Relaxed structures: In3Al2P2N2As

A uniaxial stress strained In3Al2P2N2As along [001]. Positive strain is tensile. Indices refer to the conventional cell of the ordered crystal (Pm). The atoms and the rest of the lattice relaxed, so that the only stress is the imposed one.

In3Al2P2N2As (Pm), relaxed in SG4 (VASP):
{"group": "Pm", "cell": {"a": 6.537, "b": 3.798, "c": 15.601, "beta": 97.34}, "sites": [["Al", "1a", 0.0364, 0, 0.9846], ["Al", "1a", 0.8024, 0, 0.4041], ["Al", "1b", 0.3238, 0.5, 0.4254], ["Al", "1b", 0.4569, 0.5, 0.006], ["As", "1a", 0.4473, 0, 0.3529], ["As", "1b", 0.9666, 0.5, 0.3497], ["In", "1a", 0.2227, 0, 0.5865], ["In", "1a", 0.4166, 0, 0.1848], ["In", "1a", 0.627, 0, 0.8048], ["In", "1b", 0.0815, 0.5, 0.8113], ["In", "1b", 0.6797, 0.5, 0.6196], ["In", "1b", 0.8506, 0.5, 0.1791], ["N", "1b", 0.1563, 0.5, 0.9574], ["N", "1b", 0.3602, 0.5, 0.5467], ["N", "1b", 0.5227, 0.5, 0.1303], ["N", "1b", 0.7526, 0.5, 0.7599], ["P", "1a", 0.0469, 0, 0.1315], ["P", "1a", 0.2554, 0, 0.7478], ["P", "1a", 0.6525, 0, 0.9651], ["P", "1a", 0.8417, 0, 0.5525]]}

In3Al2P2N2As (Pm), +1% uniaxial strain along [001], relaxed in r2SCAN (VASP):
{"group": "Pm", "cell": {"a": 6.578, "b": 3.801, "c": 15.816, "beta": 97.91}, "sites": [["Al", "1a", 0.0349, 0, 0.9871], ["Al", "1a", 0.7964, 0, 0.4043], ["Al", "1b", 0.3177, 0.5, 0.4236], ["Al", "1b", 0.4625, 0.5, 0.007], ["As", "1a", 0.4447, 0, 0.3533], ["As", "1b", 0.9596, 0.5, 0.3523], ["In", "1a", 0.2227, 0, 0.5868], ["In", "1a", 0.4184, 0, 0.186], ["In", "1a", 0.6261, 0, 0.8033], ["In", "1b", 0.0832, 0.5, 0.8117], ["In", "1b", 0.6809, 0.5, 0.6178], ["In", "1b", 0.8565, 0.5, 0.1824], ["N", "1b", 0.1593, 0.5, 0.9581], ["N", "1b", 0.3584, 0.5, 0.5443], ["N", "1b", 0.5275, 0.5, 0.1303], ["N", "1b", 0.7534, 0.5, 0.7582], ["P", "1a", 0.0486, 0, 0.1322], ["P", "1a", 0.2541, 0, 0.7472], ["P", "1a", 0.6525, 0, 0.9623], ["P", "1a", 0.8422, 0, 0.5515]]}

In3Al2P2N2As (Pm), +1% uniaxial strain along [001], relaxed in PBEsol (VASP):
{"group": "Pm", "cell": {"a": 6.556, "b": 3.788, "c": 15.79, "beta": 97.85}, "sites": [["Al", "1a", 0.035, 0, 0.9852], ["Al", "1a", 0.7987, 0, 0.4044], ["Al", "1b", 0.3215, 0.5, 0.4256], ["Al", "1b", 0.4592, 0.5, 0.0064], ["As", "1a", 0.4446, 0, 0.3525], ["As", "1b", 0.964, 0.5, 0.3504], ["In", "1a", 0.2237, 0, 0.5875], ["In", "1a", 0.417, 0, 0.1851], ["In", "1a", 0.6261, 0, 0.8042], ["In", "1b", 0.0824, 0.5, 0.8117], ["In", "1b", 0.6824, 0.5, 0.6194], ["In", "1b", 0.8536, 0.5, 0.1807], ["N", "1b", 0.1567, 0.5, 0.9573], ["N", "1b", 0.361, 0.5, 0.5464], ["N", "1b", 0.5251, 0.5, 0.1302], ["N", "1b", 0.7529, 0.5, 0.7591], ["P", "1a", 0.047, 0, 0.1312], ["P", "1a", 0.2542, 0, 0.7476], ["P", "1a", 0.652, 0, 0.9632], ["P", "1a", 0.8428, 0, 0.5519]]}

In3Al2P2N2As (Pm), +1% uniaxial strain along [001], relaxed in SG4 (VASP):
{"group": "Pm", "cell": {"a": 6.532, "b": 3.783, "c": 15.757, "beta": 97.72}, "sites": [["Al", "1a", 0.036, 0, 0.9849], ["Al", "1a", 0.7992, 0, 0.4044], ["Al", "1b", 0.3232, 0.5, 0.4261], ["Al", "1b", 0.4584, 0.5, 0.0065], ["As", "1a", 0.4441, 0, 0.3521], ["As", "1b", 0.965, 0.5, 0.3502], ["In", "1a", 0.2228, 0, 0.5867], ["In", "1a", 0.4177, 0, 0.1848], ["In", "1a", 0.6262, 0, 0.8047], ["In", "1b", 0.0828, 0.5, 0.812], ["In", "1b", 0.6814, 0.5, 0.6202], ["In", "1b", 0.8531, 0.5, 0.1802], ["N", "1b", 0.1567, 0.5, 0.9574], ["N", "1b", 0.3609, 0.5, 0.5465], ["N", "1b", 0.5245, 0.5, 0.13], ["N", "1b", 0.7529, 0.5, 0.7597], ["P", "1a", 0.0473, 0, 0.1308], ["P", "1a", 0.2541, 0, 0.747], ["P", "1a", 0.6523, 0, 0.964], ["P", "1a", 0.8411, 0, 0.5519]]}

In3Al2P2N2As (Pm), +2% uniaxial strain along [001], relaxed in r2SCAN (VASP):
{"group": "Pm", "cell": {"a": 6.57, "b": 3.79, "c": 15.972, "beta": 98.21}, "sites": [["Al", "1a", 0.0343, 0, 0.9873], ["Al", "1a", 0.7949, 0, 0.4046], ["Al", "1b", 0.3178, 0.5, 0.4241], ["Al", "1b", 0.4634, 0.5, 0.0074], ["As", "1a", 0.4427, 0, 0.3528], ["As", "1b", 0.9587, 0.5, 0.3525], ["In", "1a", 0.2228, 0, 0.5869], ["In", "1a", 0.419, 0, 0.186], ["In", "1a", 0.6257, 0, 0.8033], ["In", "1b", 0.0844, 0.5, 0.8123], ["In", "1b", 0.6825, 0.5, 0.6184], ["In", "1b", 0.8582, 0.5, 0.1831], ["N", "1b", 0.1592, 0.5, 0.9582], ["N", "1b", 0.3588, 0.5, 0.5441], ["N", "1b", 0.5285, 0.5, 0.1301], ["N", "1b", 0.7537, 0.5, 0.758], ["P", "1a", 0.0485, 0, 0.1316], ["P", "1a", 0.2532, 0, 0.7466], ["P", "1a", 0.652, 0, 0.9615], ["P", "1a", 0.8415, 0, 0.551]]}

In3Al2P2N2As (Pm), +2% uniaxial strain along [001], relaxed in PBEsol (VASP):
{"group": "Pm", "cell": {"a": 6.549, "b": 3.775, "c": 15.947, "beta": 98.19}, "sites": [["Al", "1a", 0.0348, 0, 0.9855], ["Al", "1a", 0.7959, 0, 0.4048], ["Al", "1b", 0.3212, 0.5, 0.4263], ["Al", "1b", 0.4608, 0.5, 0.0068], ["As", "1a", 0.4415, 0, 0.3517], ["As", "1b", 0.9624, 0.5, 0.3509], ["In", "1a", 0.2237, 0, 0.5876], ["In", "1a", 0.4182, 0, 0.1849], ["In", "1a", 0.6253, 0, 0.804], ["In", "1b", 0.0835, 0.5, 0.8124], ["In", "1b", 0.6838, 0.5, 0.62], ["In", "1b", 0.8562, 0.5, 0.1817], ["N", "1b", 0.1572, 0.5, 0.9574], ["N", "1b", 0.3614, 0.5, 0.5463], ["N", "1b", 0.5269, 0.5, 0.1299], ["N", "1b", 0.7531, 0.5, 0.7589], ["P", "1a", 0.0474, 0, 0.1306], ["P", "1a", 0.2528, 0, 0.7469], ["P", "1a", 0.6519, 0, 0.9622], ["P", "1a", 0.842, 0, 0.5514]]}

In3Al2P2N2As (Pm), +2% uniaxial strain along [001], relaxed in SG4 (VASP):
{"group": "Pm", "cell": {"a": 6.521, "b": 3.769, "c": 15.913, "beta": 98.02}, "sites": [["Al", "1a", 0.036, 0, 0.985], ["Al", "1a", 0.7967, 0, 0.4049], ["Al", "1b", 0.3235, 0.5, 0.4269], ["Al", "1b", 0.4599, 0.5, 0.0068], ["As", "1a", 0.441, 0, 0.3512], ["As", "1b", 0.9638, 0.5, 0.3505], ["In", "1a", 0.2229, 0, 0.5869], ["In", "1a", 0.4187, 0, 0.1844], ["In", "1a", 0.6252, 0, 0.8046], ["In", "1b", 0.0838, 0.5, 0.8128], ["In", "1b", 0.6831, 0.5, 0.6211], ["In", "1b", 0.8554, 0.5, 0.1811], ["N", "1b", 0.1572, 0.5, 0.9575], ["N", "1b", 0.3615, 0.5, 0.5465], ["N", "1b", 0.526, 0.5, 0.1297], ["N", "1b", 0.753, 0.5, 0.7595], ["P", "1a", 0.0475, 0, 0.1301], ["P", "1a", 0.2524, 0, 0.7464], ["P", "1a", 0.6522, 0, 0.9629], ["P", "1a", 0.8403, 0, 0.5514]]}

In3Al2P2N2As (Pm), +3% uniaxial strain along [001], relaxed in r2SCAN (VASP):
{"group": "Pm", "cell": {"a": 6.566, "b": 3.776, "c": 16.129, "beta": 98.52}, "sites": [["Al", "1a", 0.0341, 0, 0.9873], ["Al", "1a", 0.7937, 0, 0.405], ["Al", "1b", 0.3179, 0.5, 0.4249], ["Al", "1b", 0.4642, 0.5, 0.0077], ["As", "1a", 0.4413, 0, 0.3523], ["As", "1b", 0.9587, 0.5, 0.3524], ["In", "1a", 0.2228, 0, 0.5873], ["In", "1a", 0.4191, 0, 0.1857], ["In", "1a", 0.6253, 0, 0.8034], ["In", "1b", 0.0852, 0.5, 0.8129], ["In", "1b", 0.6839, 0.5, 0.6191], ["In", "1b", 0.8594, 0.5, 0.1835], ["N", "1b", 0.1593, 0.5, 0.9583], ["N", "1b", 0.3592, 0.5, 0.5441], ["N", "1b", 0.5292, 0.5, 0.1297], ["N", "1b", 0.7537, 0.5, 0.7579], ["P", "1a", 0.0481, 0, 0.1309], ["P", "1a", 0.2523, 0, 0.7462], ["P", "1a", 0.6518, 0, 0.9608], ["P", "1a", 0.841, 0, 0.5505]]}

In3Al2P2N2As (Pm), +3% uniaxial strain along [001], relaxed in PBEsol (VASP):
{"group": "Pm", "cell": {"a": 6.536, "b": 3.765, "c": 16.103, "beta": 98.46}, "sites": [["Al", "1a", 0.0347, 0, 0.9857], ["Al", "1a", 0.7943, 0, 0.4052], ["Al", "1b", 0.3217, 0.5, 0.427], ["Al", "1b", 0.4621, 0.5, 0.0072], ["As", "1a", 0.439, 0, 0.3511], ["As", "1b", 0.9613, 0.5, 0.3512], ["In", "1a", 0.2235, 0, 0.5877], ["In", "1a", 0.4191, 0, 0.1847], ["In", "1a", 0.6246, 0, 0.8039], ["In", "1b", 0.0845, 0.5, 0.813], ["In", "1b", 0.6851, 0.5, 0.6207], ["In", "1b", 0.8583, 0.5, 0.1824], ["N", "1b", 0.1576, 0.5, 0.9575], ["N", "1b", 0.3615, 0.5, 0.5462], ["N", "1b", 0.5282, 0.5, 0.1296], ["N", "1b", 0.753, 0.5, 0.7587], ["P", "1a", 0.0475, 0, 0.1299], ["P", "1a", 0.2513, 0, 0.7462], ["P", "1a", 0.6517, 0, 0.9612], ["P", "1a", 0.8409, 0, 0.5509]]}

In3Al2P2N2As (Pm), +3% uniaxial strain along [001], relaxed in SG4 (VASP):
{"group": "Pm", "cell": {"a": 6.506, "b": 3.759, "c": 16.069, "beta": 98.28}, "sites": [["Al", "1a", 0.0359, 0, 0.9851], ["Al", "1a", 0.7951, 0, 0.4054], ["Al", "1b", 0.3243, 0.5, 0.4278], ["Al", "1b", 0.4613, 0.5, 0.0072], ["As", "1a", 0.4382, 0, 0.3505], ["As", "1b", 0.9627, 0.5, 0.3507], ["In", "1a", 0.2228, 0, 0.5871], ["In", "1a", 0.4195, 0, 0.1841], ["In", "1a", 0.6245, 0, 0.8044], ["In", "1b", 0.0848, 0.5, 0.8135], ["In", "1b", 0.6845, 0.5, 0.6218], ["In", "1b", 0.8575, 0.5, 0.1818], ["N", "1b", 0.1576, 0.5, 0.9576], ["N", "1b", 0.3618, 0.5, 0.5464], ["N", "1b", 0.5273, 0.5, 0.1293], ["N", "1b", 0.7529, 0.5, 0.7593], ["P", "1a", 0.0474, 0, 0.1294], ["P", "1a", 0.2507, 0, 0.7458], ["P", "1a", 0.6519, 0, 0.9619], ["P", "1a", 0.8391, 0, 0.5509]]}

In3Al2P2N2As (Pm), +3% uniaxial strain along [001], other dimensions held, relaxed in r2SCAN (VASP):
{"group": "Pm", "cell": {"a": 6.589, "b": 3.813, "c": 16.129, "beta": 97.83}, "sites": [["Al", "1a", 0.0343, 0, 0.9875], ["Al", "1a", 0.7961, 0, 0.4049], ["Al", "1b", 0.3191, 0.5, 0.4247], ["Al", "1b", 0.4639, 0.5, 0.0077], ["As", "1a", 0.4429, 0, 0.353], ["As", "1b", 0.9584, 0.5, 0.3525], ["In", "1a", 0.223, 0, 0.5873], ["In", "1a", 0.4172, 0, 0.1858], ["In", "1a", 0.6259, 0, 0.803], ["In", "1b", 0.0845, 0.5, 0.8125], ["In", "1b", 0.6833, 0.5, 0.6185], ["In", "1b", 0.8571, 0.5, 0.183], ["N", "1b", 0.1601, 0.5, 0.9584], ["N", "1b", 0.3587, 0.5, 0.5441], ["N", "1b", 0.5278, 0.5, 0.1298], ["N", "1b", 0.7538, 0.5, 0.7577], ["P", "1a", 0.0471, 0, 0.1314], ["P", "1a", 0.2534, 0, 0.7466], ["P", "1a", 0.6521, 0, 0.9608], ["P", "1a", 0.8414, 0, 0.5508]]}

In3Al2P2N2As (Pm), +3% uniaxial strain along [001], other dimensions held, relaxed in PBEsol (VASP):
{"group": "Pm", "cell": {"a": 6.571, "b": 3.799, "c": 16.103, "beta": 97.78}, "sites": [["Al", "1a", 0.0349, 0, 0.9859], ["Al", "1a", 0.7971, 0, 0.4051], ["Al", "1b", 0.3221, 0.5, 0.4268], ["Al", "1b", 0.4615, 0.5, 0.007], ["As", "1a", 0.4423, 0, 0.3521], ["As", "1b", 0.9622, 0.5, 0.3509], ["In", "1a", 0.2239, 0, 0.588], ["In", "1a", 0.4167, 0, 0.1847], ["In", "1a", 0.625, 0, 0.8036], ["In", "1b", 0.0832, 0.5, 0.8125], ["In", "1b", 0.6843, 0.5, 0.6199], ["In", "1b", 0.8553, 0.5, 0.1817], ["N", "1b", 0.1581, 0.5, 0.9576], ["N", "1b", 0.3612, 0.5, 0.5462], ["N", "1b", 0.5264, 0.5, 0.1297], ["N", "1b", 0.753, 0.5, 0.7584], ["P", "1a", 0.0463, 0, 0.1304], ["P", "1a", 0.2526, 0, 0.7469], ["P", "1a", 0.6519, 0, 0.9613], ["P", "1a", 0.8421, 0, 0.5512]]}

In3Al2P2N2As (Pm), +3% uniaxial strain along [001], other dimensions held, relaxed in SG4 (VASP):
{"group": "Pm", "cell": {"a": 6.545, "b": 3.795, "c": 16.069, "beta": 97.59}, "sites": [["Al", "1a", 0.0358, 0, 0.9853], ["Al", "1a", 0.7979, 0, 0.4053], ["Al", "1b", 0.324, 0.5, 0.4275], ["Al", "1b", 0.4604, 0.5, 0.0071], ["As", "1a", 0.4421, 0, 0.3517], ["As", "1b", 0.9637, 0.5, 0.3505], ["In", "1a", 0.2236, 0, 0.5875], ["In", "1a", 0.4167, 0, 0.1842], ["In", "1a", 0.6254, 0, 0.8041], ["In", "1b", 0.0836, 0.5, 0.8129], ["In", "1b", 0.6837, 0.5, 0.6209], ["In", "1b", 0.854, 0.5, 0.1811], ["N", "1b", 0.158, 0.5, 0.9576], ["N", "1b", 0.3616, 0.5, 0.5464], ["N", "1b", 0.5251, 0.5, 0.1294], ["N", "1b", 0.7532, 0.5, 0.759], ["P", "1a", 0.0459, 0, 0.1299], ["P", "1a", 0.2526, 0, 0.7465], ["P", "1a", 0.652, 0, 0.9619], ["P", "1a", 0.8409, 0, 0.5512]]}
